Relaxed structures: Ni4SiGe3

One point defect at a time was put into Ni4SiGe3: Si vacancy; Ni vacancy (site 4 of 4). The perfect cell has 32 atoms. Its lattice was held, and the atoms relaxed.

Ni4SiGe3 (Pm), relaxed in PBEsol:
{"group": "Pm", "cell": {"a": 5.283, "b": 3.394, "c": 5.705, "beta": 90.05}, "sites": [["Ge", "1a", 0.1857, 0, 0.4164], ["Ge", "1a", 0.6857, 0, 0.0882], ["Ge", "1b", 0.3106, 0.5, 0.9107], ["Ni", "1a", 0.5174, 0, 0.6846], ["Ni", "1a", 0.9992, 0, 0.8045], ["Ni", "1b", 0.4976, 0.5, 0.318], ["Ni", "1b", 0.9905, 0.5, 0.1925], ["Si", "1b", 0.8133, 0.5, 0.5851]]}

A neutral Si vacancy in Ni4SiGe3 (Pm), 32-atom cell, relaxed in PBEsol:
31
Lattice="-5.2809 0 -5.7025 5.2856 0 -5.7069 5.2832 -6.7874 -0.0022" pbc="T T T"
Ni 2.62 -5.091 -9.609
Ni 2.621 -1.719 -9.595
Ge 6.276 -6.781 -9.036
Ge 0.91 -3.467 -8.996
Si 4.275 -5.091 -8.069
Si -0.971 -1.721 -8.075
Si 4.312 -1.673 -8.078
Ni 2.714 -3.385 -7.489
Ni 2.735 -0.076 -7.506
Ni -2.569 -0.009 -7.487
Ni 0.06 -3.352 -6.783
Ni 5.259 -3.374 -6.833
Ni -0.025 -0.02 -6.831
Ge 6.984 -5.091 -6.353
Ge 1.621 -5.091 -6.194
Ge 1.642 -1.688 -6.189
Ge 3.648 -6.754 -5.158
Ge 8.908 -6.783 -5.243
Ge -1.659 -3.398 -5.239
Ge 3.648 -3.427 -5.158
Ni 5.328 -5.091 -4.736
Ni -0.082 -5.091 -4.609
Ni -0.049 -1.688 -4.593
Ni 5.234 -1.706 -4.595
Ni 2.638 -5.091 -3.882
Ni 2.619 -1.675 -3.891
Ge 6.191 -6.714 -3.293
Ge 0.99 -3.4 -3.329
Ni 2.732 -3.318 -1.802
Ni 0.058 -0.042 -1.078
Ge 1.64 -1.706 -0.485

A neutral Ni vacancy (site 4 of 4) in Ni4SiGe3 (Pm), 32-atom cell, relaxed in PBEsol:
31
Lattice="-5.2809 0 -5.7025 5.2856 0 -5.7069 5.2832 -6.7874 -0.0022" pbc="T T T"
Ni 2.676 -5.091 -9.61
Ni 2.627 -1.69 -9.614
Ge 0.978 -3.512 -9.074
Ge 0.969 -0.04 -9.05
Si 4.344 -5.091 -8.05
Si -1.014 -1.717 -8.087
Si 4.27 -1.677 -8.089
Ni 2.745 -6.756 -7.51
Ni 7.989 -6.756 -7.499
Ni 2.745 -3.426 -7.51
Ni -0.002 -3.379 -6.83
Ni 5.291 -3.336 -6.849
Ni 0.008 -0.057 -6.846
Ge 1.635 -5.091 -6.201
Ge 1.676 -1.722 -6.218
Ge 6.79 -5.091 -6.105
Ge 3.698 -6.707 -5.161
Ge 3.698 -3.474 -5.161
Ge -1.642 -3.374 -5.209
Ge 3.641 -0.02 -5.211
Ni -0.049 -5.091 -4.597
Ni 5.247 -1.776 -4.608
Ni -0.037 -1.618 -4.606
Ni 2.601 -5.091 -3.882
Ni 2.625 -1.703 -3.91
Ge 6.259 -6.669 -3.371
Ge 0.967 -3.353 -3.346
Si 4.263 -5.091 -2.342
Ni 2.704 -3.426 -1.792
Ni -0.004 -0.014 -1.125
Ge 1.674 -1.671 -0.513
